Crystal record: MgSn2Se3 (C2/c)

This crystal was modelled from CaSn2Se3 (Immm) by replacing Ca by Mg, then rearranging the Mg and Sn atoms into a pattern of space group C2.

How was it computed?
HSE06: hybrid DFT (VASP), gave the structure
r2SCAN: meta-GGA DFT (VASP), relaxed for itself
MACE-MPA-0: machine-learned potential, relaxed for itself

Computing times, on virtual CPUs of a shared Intel Xeon server
Method | k-points | One run
HSE06 (VASP) | 2×2×2 | 6.8 min on 4 CPUs
r2SCAN (VASP) | 4×4×4 | 4.5 min on 2 CPUs
mTASK (VASP) | 4×4×4 | 38 min on 1 CPU
CAM-B3LYP (VASP) | 2×2×2 | 4.8 min on 4 CPUs
MACE-MPA-0 | n/a | under 1 s on 1 CPU
One run is the wall time to compute the 12-atom cell from scratch, at fixed geometry with those k-points, plus any analysis of its bands, orbitals and charges, which differs between methods. Semilocal runs correct the energies, forces and stresses of HSE06 (VASP) for a coarse k-mesh, and a single run's time leaves them out.

The HSE06 k-mesh is coarse, which can put its gap about 0.05 eV off.

Where are the atoms?
The crystal is monoclinic (C2/c). Its primitive cell in fractional coordinates:
a, b, c = 7.196, 7.196, 7.132 Å; α, β, γ = 80.54°, 99.46°, 60.34°
Mg 0.9971 0.9971 0
Mg 0.8362 0.8362 0.5
Sn 0.5011 0.5011 0.5
Sn 0.3322 0.3322 0
Sn 0.673 0.673 0
Sn 0.1603 0.1603 0.5
Se 0.7689 0.2152 0.2517
Se 0.2152 0.7689 0.7483
Se 0.4167 0.9167 0.25
Se 0.9167 0.4167 0.75
Se 0.0645 0.6182 0.2483
Se 0.6182 0.0645 0.7517

What does the calculation predict?
Property | HSE06 | r2SCAN | MACE-MPA-0
Band gap (eV) | 0.46 | 0.30 | n/a
Formation energy (eV/atom) | −0.686 | −0.709 | −0.658
Volume per atom (Å³) | 25.28 | 25.39 | 25.78
Bulk modulus (GPa) | n/a | n/a | 47

In HSE06 the valence edge is mainly Se p and Sn s; the conduction edge is mainly Sn p and Se s. CAM-B3LYP typically makes a semiconductor's gap 2.5 eV too wide. The hybrid CAM-B3LYP in the program VASP disagrees on the band gap, giving 2.77 eV. mTASK in the program VASP disagrees on the band gap, giving 0.77 eV.

What is known of its stability?
At 0 K, MACE-MPA-0 finds no imaginary vibration at the zone centre. In HSE06 another ordering, of space group C2/m, lies 3 meV/atom lower.